Relaxed structures: Cd5S4Te

Films of Cd5S4Te with (100) faces were cut to different thicknesses. Each has the bulk's composition, and bare surfaces. Indices refer to the conventional cell of the ordered crystal (I-4m2). On the cubic axes of the simpler crystal in which S and Te aren't told apart, (100) is of the type {110}. The in-plane lattice was held at the bulk's, and all atoms relaxed.

Cd5S4Te (I-4m2), relaxed in HSE06:
{"group": "I-4m2", "cell": {"a": 4.27, "c": 29.902}, "sites": [["Cd", "2a", 0, 0, 0], ["Cd", "4e", 0, 0, 0.1899], ["Cd", "4e", 0, 0, 0.4054], ["S", "4f", 0, 0.5, 0.0473], ["S", "4f", 0, 0.5, 0.6421], ["Te", "2c", 0, 0.5, 0.25]]}

Cd5S4Te (I-4m2), relaxed in r2SCAN+rVV10:
{"group": "I-4m2", "cell": {"a": 4.256, "c": 29.538}, "sites": [["Cd", "2a", 0, 0, 0], ["Cd", "4e", 0, 0, 0.1896], ["Cd", "4e", 0, 0, 0.4056], ["S", "4f", 0, 0.5, 0.0472], ["S", "4f", 0, 0.5, 0.6418], ["Te", "2c", 0, 0.5, 0.25]]}

The (100) surface of Cd5S4Te (I-4m2), 4.2 Å film, relaxed in HSE06:
20
Lattice="4.2703 0 0 0 29.9026 0 0 0 15.114" pbc="T T F"
Te 0 7.663 5.47
S 0 13.624 6.466
S 0 1.758 6.573
S 0 19.904 6.631
S 0 25.458 6.593
Cd 2.135 8.842 6.72
Cd 2.135 14.66 7.189
Cd 2.135 2.809 7.279
Cd 2.135 26.542 7.267
Cd 0 5.827 7.533
Cd 2.135 20.778 7.581
Cd 0 11.591 7.847
Cd 0 17.761 7.835
Cd 0 29.611 7.925
Cd 0 23.793 8.394
S 2.135 4.953 8.483
S 2.135 10.507 8.521
S 2.135 16.709 8.541
S 2.135 28.575 8.648
Te 2.135 22.614 9.644

The (100) surface of Cd5S4Te (I-4m2), 4.2 Å film, relaxed in PBEsol:
20
Lattice="4.2281 0 0 0 29.5406 0 0 0 15.114" pbc="T T F"
Te 0 7.598 5.521
S 0 13.438 6.434
S 0 25.167 6.516
S 0 1.728 6.573
S 0 19.662 6.59
Cd 2.114 8.745 6.806
Cd 2.114 14.467 7.188
Cd 2.114 2.771 7.31
Cd 2.114 26.219 7.261
Cd 0 5.753 7.548
Cd 2.114 20.523 7.566
Cd 0 17.542 7.804
Cd 0 11.449 7.853
Cd 0 29.237 7.926
Cd 0 23.515 8.308
S 2.114 4.892 8.524
S 2.114 16.498 8.541
S 2.114 10.397 8.598
S 2.114 28.208 8.68
Te 2.114 22.368 9.593

The (100) surface of Cd5S4Te (I-4m2), 4.2 Å film, relaxed in r2SCAN:
20
Lattice="4.2729 0 0 0 29.7552 0 0 0 15.114" pbc="T T F"
Te 0 7.642 5.484
S 0 13.544 6.455
S 0 25.334 6.542
S 0 1.758 6.579
S 0 19.821 6.598
Cd 2.136 8.791 6.768
Cd 2.136 14.573 7.196
Cd 2.136 2.799 7.307
Cd 2.136 26.397 7.259
Cd 0 5.799 7.542
Cd 2.136 20.677 7.572
Cd 0 17.676 7.807
Cd 0 11.519 7.855
Cd 0 29.451 7.918
Cd 0 23.669 8.346
S 2.136 4.944 8.516
S 2.136 16.636 8.535
S 2.136 10.457 8.572
S 2.136 28.422 8.659
Te 2.136 22.519 9.631

The (100) surface of Cd5S4Te (I-4m2), 4.2 Å film, relaxed in r2SCAN+rVV10:
20
Lattice="4.2552 0 0 0 29.5504 0 0 0 15.114" pbc="T T F"
Te 0 7.576 5.438
S 0 13.446 6.466
S 0 25.119 6.546
S 0 1.771 6.574
S 0 19.722 6.581
Cd 2.128 8.706 6.744
Cd 2.128 14.475 7.22
Cd 2.128 2.809 7.32
Cd 2.128 26.184 7.273
Cd 0 5.78 7.529
Cd 2.128 20.555 7.585
Cd 0 11.409 7.841
Cd 0 17.584 7.795
Cd 0 29.251 7.894
Cd 0 23.482 8.37
S 2.128 4.947 8.533
S 2.128 16.546 8.54
S 2.128 10.344 8.568
S 2.128 28.221 8.648
Te 2.128 22.351 9.676

The (100) surface of Cd5S4Te (I-4m2), 6.3 Å film, relaxed in HSE06:
30
Lattice="4.2703 0 0 0 29.9026 0 0 0 17.228" pbc="T T F"
Te 0 7.419 6.099
S 0 1.6 6.42
S 0 13.486 6.419
S 0 19.206 6.405
S 0 25.734 6.446
Cd 2.135 20.402 6.797
Cd 2.135 2.764 6.876
Cd 2.135 8.926 6.868
Cd 2.135 14.653 6.865
Cd 2.135 26.905 6.882
Cd 0 0.288 8.614
S 2.135 4.593 8.614
Cd 0 6.075 8.614
S 2.135 10.723 8.614
Cd 0 12.184 8.614
S 2.135 16.473 8.614
Cd 0 17.925 8.614
Te 2.135 22.535 8.614
Cd 0 24.384 8.614
S 2.135 28.741 8.614
Cd 2.135 26.905 10.346
Cd 2.135 2.764 10.352
Cd 2.135 8.926 10.36
Cd 2.135 14.653 10.363
Cd 2.135 20.402 10.431
S 0 1.6 10.808
S 0 13.486 10.809
S 0 19.206 10.823
S 0 25.734 10.782
Te 0 7.419 11.129

The (100) surface of Cd5S4Te (I-4m2), 6.3 Å film, relaxed in PBEsol:
30
Lattice="4.2281 0 0 0 29.5406 0 0 0 17.228" pbc="T T F"
Te 0 7.318 6.109
S 0 1.562 6.413
S 0 13.316 6.415
S 0 18.963 6.399
S 0 25.408 6.436
Cd 2.114 20.144 6.85
Cd 2.114 2.711 6.928
Cd 2.114 8.803 6.923
Cd 2.114 14.467 6.918
Cd 2.114 26.564 6.93
Cd 0 0.309 8.614
S 2.114 4.556 8.614
Cd 0 6.027 8.614
S 2.114 10.619 8.614
Cd 0 12.066 8.614
S 2.114 16.305 8.614
Cd 0 17.742 8.614
Te 2.114 22.286 8.614
Cd 0 24.12 8.614
S 2.114 28.412 8.614
Cd 2.114 2.711 10.301
Cd 2.114 8.803 10.305
Cd 2.114 14.467 10.31
Cd 2.114 26.564 10.298
Cd 2.114 20.144 10.378
S 0 1.562 10.815
S 0 13.316 10.813
S 0 18.963 10.829
S 0 25.408 10.792
Te 0 7.318 11.119

The (100) surface of Cd5S4Te (I-4m2), 6.3 Å film, relaxed in r2SCAN:
30
Lattice="4.2729 0 0 0 29.7552 0 0 0 17.228" pbc="T T F"
Te 0 7.378 6.09
S 0 1.588 6.404
S 0 13.414 6.405
S 0 19.096 6.392
S 0 25.611 6.434
Cd 2.136 20.282 6.819
Cd 2.136 2.742 6.889
Cd 2.136 8.873 6.887
Cd 2.136 14.57 6.879
Cd 2.136 26.772 6.898
Cd 0 0.309 8.614
S 2.136 4.581 8.614
Cd 0 6.06 8.614
S 2.136 10.686 8.614
Cd 0 12.141 8.614
S 2.136 16.401 8.614
Cd 0 17.845 8.614
Te 2.136 22.434 8.614
Cd 0 24.284 8.614
S 2.136 28.621 8.614
Cd 2.136 2.742 10.339
Cd 2.136 8.873 10.341
Cd 2.136 14.57 10.349
Cd 2.136 26.772 10.33
Cd 2.136 20.282 10.409
S 0 1.588 10.824
S 0 13.414 10.823
S 0 19.096 10.836
S 0 25.611 10.794
Te 0 7.378 11.138

The (100) surface of Cd5S4Te (I-4m2), 6.3 Å film, relaxed in r2SCAN+rVV10:
30
Lattice="4.2552 0 0 0 29.5504 0 0 0 17.228" pbc="T T F"
Te 0 7.315 6.086
S 0 1.577 6.395
S 0 13.305 6.395
S 0 18.947 6.386
S 0 25.433 6.43
Cd 2.128 20.135 6.828
Cd 2.128 2.733 6.892
Cd 2.128 8.809 6.893
Cd 2.128 14.464 6.881
Cd 2.128 26.597 6.904
Cd 0 0.329 8.614
S 2.128 4.561 8.614
Cd 0 6.036 8.614
S 2.128 10.615 8.614
Cd 0 12.065 8.614
S 2.128 16.284 8.614
Cd 0 17.725 8.614
Te 2.128 22.281 8.614
Cd 0 24.129 8.614
S 2.128 28.439 8.614
Cd 2.128 2.733 10.337
Cd 2.128 8.809 10.335
Cd 2.128 14.464 10.347
Cd 2.128 26.597 10.324
Cd 2.128 20.135 10.4
S 0 1.577 10.833
S 0 13.305 10.833
S 0 18.947 10.842
S 0 25.433 10.798
Te 0 7.315 11.142

The (100) surface of Cd5S4Te (I-4m2), 8.5 Å film, relaxed in HSE06:
40
Lattice="4.2703 0 0 0 29.9026 0 0 0 19.3421" pbc="T T F"
S 0 25.76 5.855
S 0 1.87 6.237
S 0 18.855 6.273
Te 0 7.722 6.44
Cd 2.135 26.852 6.486
Cd 2.135 20.066 6.616
S 0 13.341 6.88
Cd 2.135 2.91 6.953
Cd 2.135 14.496 7.373
Cd 2.135 9.03 7.55
Cd 0 24.18 7.8
Cd 0 0.202 8.116
Te 2.135 22.396 8.131
S 2.135 28.673 8.2
Cd 0 17.822 8.574
Cd 0 6.035 8.667
S 2.135 4.585 8.812
S 2.135 16.438 8.943
Cd 0 12.126 9.079
S 2.135 10.717 9.367
S 0 25.668 9.975
Cd 2.135 27.078 10.263
S 0 1.486 10.399
S 0 19.536 10.53
Cd 2.135 20.986 10.675
Cd 2.135 2.871 10.768
S 0 13.722 11.142
Te 0 7.444 11.211
Cd 2.135 15.153 11.226
Cd 2.135 9.229 11.542
Cd 0 23.981 11.792
Cd 0 29.447 11.969
Cd 0 17.861 12.389
S 2.135 28.292 12.462
Cd 0 5.115 12.726
Cd 0 11.9 12.856
Te 2.135 22.674 12.902
S 2.135 3.904 13.069
S 2.135 16.821 13.105
S 2.135 10.808 13.488

The (100) surface of Cd5S4Te (I-4m2), 8.5 Å film, relaxed in PBEsol:
40
Lattice="4.2281 0 0 0 29.5406 0 0 0 19.3421" pbc="T T F"
S 0 25.439 5.841
S 0 1.867 6.233
S 0 18.586 6.283
Te 0 7.65 6.466
Cd 2.114 26.501 6.539
Cd 2.114 19.787 6.686
S 0 13.157 6.904
Cd 2.114 2.868 7.016
Cd 2.114 14.293 7.461
Cd 2.114 8.913 7.628
Cd 0 23.891 7.786
Cd 0 0.219 8.103
Te 2.114 22.125 8.142
S 2.114 28.344 8.199
Cd 0 17.614 8.587
Cd 0 5.988 8.68
S 2.114 4.554 8.836
S 2.114 16.249 8.978
Cd 0 11.991 9.107
S 2.114 10.6 9.417
S 0 25.371 9.926
Cd 2.114 26.761 10.235
S 0 1.479 10.364
S 0 19.324 10.506
Cd 2.114 20.758 10.662
Cd 2.114 2.843 10.755
S 0 13.573 11.143
Te 0 7.355 11.2
Cd 2.114 14.989 11.239
Cd 2.114 9.121 11.556
Cd 0 23.683 11.714
Cd 0 29.063 11.881
Cd 0 17.638 12.326
S 2.114 27.927 12.438
Cd 0 5.017 12.656
Cd 0 11.731 12.803
Te 2.114 22.42 12.876
S 2.114 3.816 13.059
S 2.114 16.637 13.109
S 2.114 10.669 13.501

The (100) surface of Cd5S4Te (I-4m2), 8.5 Å film, relaxed in r2SCAN:
40
Lattice="4.2729 0 0 0 29.7552 0 0 0 19.3421" pbc="T T F"
S 0 25.636 5.821
S 0 1.886 6.213
S 0 18.717 6.261
Te 0 7.707 6.445
Cd 2.136 26.706 6.494
Cd 2.136 19.92 6.642
S 0 13.259 6.882
Cd 2.136 2.898 6.972
Cd 2.136 14.403 7.411
Cd 2.136 8.988 7.59
Cd 0 24.062 7.771
Cd 0 0.216 8.089
Te 2.136 22.28 8.112
S 2.136 28.549 8.186
Cd 0 17.729 8.579
Cd 0 6.025 8.674
S 2.136 4.579 8.827
S 2.136 16.358 8.967
Cd 0 12.078 9.099
S 2.136 10.678 9.407
S 0 25.556 9.935
Cd 2.136 26.955 10.244
S 0 1.48 10.375
S 0 19.457 10.515
Cd 2.136 20.903 10.668
Cd 2.136 2.852 10.763
Te 0 7.403 11.23
S 0 13.672 11.156
Cd 2.136 15.094 11.253
Cd 2.136 9.184 11.571
Cd 0 23.866 11.752
Cd 0 29.281 11.931
Cd 0 17.776 12.37
S 2.136 28.136 12.46
Cd 0 5.042 12.7
Cd 0 11.828 12.848
Te 2.136 22.584 12.897
S 2.136 3.839 13.081
S 2.136 16.764 13.129
S 2.136 10.758 13.521

The (100) surface of Cd5S4Te (I-4m2), 8.5 Å film, relaxed in r2SCAN+rVV10:
40
Lattice="4.2552 0 0 0 29.5504 0 0 0 19.3421" pbc="T T F"
S 0 25.462 5.822
S 0 1.875 6.21
S 0 18.572 6.253
Te 0 7.651 6.439
Cd 2.128 26.523 6.519
Cd 2.128 19.775 6.66
S 0 13.156 6.864
Cd 2.128 2.881 6.989
Cd 2.128 14.301 7.413
Cd 2.128 8.92 7.602
Cd 0 23.9 7.772
Cd 0 0.222 8.093
Te 2.128 22.127 8.127
S 2.128 28.359 8.208
Cd 0 17.609 8.574
Cd 0 5.991 8.671
S 2.128 4.553 8.841
S 2.128 16.246 8.97
Cd 0 11.998 9.085
S 2.128 10.607 9.413
S 0 25.382 9.929
Cd 2.128 26.773 10.257
S 0 1.471 10.372
S 0 19.328 10.501
Cd 2.128 20.767 10.671
Cd 2.128 2.834 10.768
S 0 13.584 11.134
Te 0 7.352 11.215
Cd 2.128 14.998 11.249
Cd 2.128 9.125 11.57
Cd 0 23.696 11.74
Cd 0 29.076 11.929
Cd 0 17.656 12.353
S 2.128 27.931 12.479
Cd 0 4.999 12.682
Cd 0 11.748 12.823
Te 2.128 22.426 12.903
S 2.128 3.797 13.089
S 2.128 16.65 13.132
S 2.128 10.687 13.52
